Relaxed structures: HfTi3C2

The amount of Mn in HfTi3C2 was varied, by putting it in place of one Hf atom in cells of 36 and 24 atoms. In each cell the atoms and the lattice relaxed.

HfTi3C2 (P-3m1), relaxed in HSE06:
{"group": "P-3m1", "cell": {"a": 6.2, "c": 5.045}, "sites": [["C", "1a", 0, 0, 0], ["C", "3e", 0, 0.5, 0], ["Hf", "2d", "1/3", "2/3", 0.7359], ["Ti", "6i", 0.1676, 0.3351, 0.2229]]}

Mn substituting for Hf in HfTi3C2 (P-3m1), 16.7% Mn, spin-polarized, relaxed in PBEsol:
{"group": "R3", "cell": {"a": 10.629, "c": 14.867}, "sites": [["C", "9b", 0, 0.3319, 0.3335], ["C", "9b", 0.0005, 0.8398, 0.6641], ["C", "9b", 0.0016, 0.8336, 0.3349], ["C", "9b", 0.1675, 0.6689, 0.6646], ["Hf", "3a", 0, 0, 0.2466], ["Hf", "3a", 0, 0, 0.9103], ["Hf", "9b", 0.0031, 0.673, 0.7523], ["Mn", "3a", 0, 0, 0.5989], ["Ti", "9b", 0.0027, 0.1681, 0.0753], ["Ti", "9b", 0.0041, 0.4999, 0.2553], ["Ti", "9b", 0.1657, 0.4975, 0.4098], ["Ti", "9b", 0.1657, 0.0012, 0.4123], ["Ti", "9b", 0.167, 0.8323, 0.9234], ["Ti", "9b", 0.1676, 0.3359, 0.256]]}

Mn substituting for Hf in HfTi3C2 (P-3m1), 16.7% Mn, spin-polarized, relaxed in HSE06 (doubtful):
{"group": "R3", "cell": {"a": 10.707, "c": 15.066}, "sites": [["C", "9b", 0.0024, 0.3351, 0.3326], ["C", "9b", 0.1665, 0.1665, 0.9991], ["C", "9b", 0.1666, 0.1666, 0.6662], ["C", "9b", 0.1666, 0.1665, 0.3353], ["Hf", "3a", 0, 0, 0.2463], ["Hf", "3a", 0, 0, 0.9105], ["Hf", "9b", 0.0024, 0.6676, 0.7551], ["Mn", "3a", 0, 0, 0.5847], ["Ti", "9b", 0.0013, 0.1667, 0.0741], ["Ti", "9b", 0.0014, 0.5025, 0.2578], ["Ti", "9b", 0.164, 0.0009, 0.7399], ["Ti", "9b", 0.1642, 0.8304, 0.2582], ["Ti", "9b", 0.1664, 0.8325, 0.9253], ["Ti", "9b", 0.1667, 0.0003, 0.4094]]}

Mn substituting for Hf in HfTi3C2 (P-3m1), 25% Mn, spin-polarized, relaxed in PBEsol:
{"group": "P3m1", "cell": {"a": 6.117, "c": 9.866}, "sites": [["C", "1b", "1/3", "2/3", 0.0019], ["C", "1b", "1/3", "2/3", 0.4965], ["C", "3d", 0.324, 0.162, 0.0077], ["C", "3d", 0.3312, 0.1656, 0.4973], ["Hf", "1a", 0, 0, 0.6311], ["Hf", "1c", "2/3", "1/3", 0.3692], ["Hf", "1c", "2/3", "1/3", 0.8757], ["Mn", "1a", 0, 0, 0.1055], ["Ti", "3d", 0.0016, 0.5008, 0.1209], ["Ti", "3d", 0.002, 0.501, 0.6131], ["Ti", "3d", 0.1662, 0.3324, 0.8886], ["Ti", "3d", 0.1665, 0.333, 0.379]]}

Mn substituting for Hf in HfTi3C2 (P-3m1), 25% Mn, spin-polarized, relaxed in HSE06 (doubtful):
{"group": "P3m1", "cell": {"a": 6.174, "c": 10.025}, "sites": [["C", "1b", "1/3", "2/3", 0.0026], ["C", "1b", "1/3", "2/3", 0.4996], ["C", "3d", 0.3314, 0.1657, 0.4979], ["C", "3d", 0.3345, 0.1672, 0.0019], ["Hf", "1a", 0, 0, 0.6323], ["Hf", "1c", "2/3", "1/3", 0.3695], ["Hf", "1c", "2/3", "1/3", 0.8663], ["Mn", "1a", 0, 0, 0.1255], ["Ti", "3d", 0.1632, 0.3264, 0.8902], ["Ti", "3d", 0.1677, 0.3354, 0.3861], ["Ti", "3d", 0.5008, 0.0015, 0.6121], ["Ti", "3d", 0.5018, 0.0037, 0.1132]]}
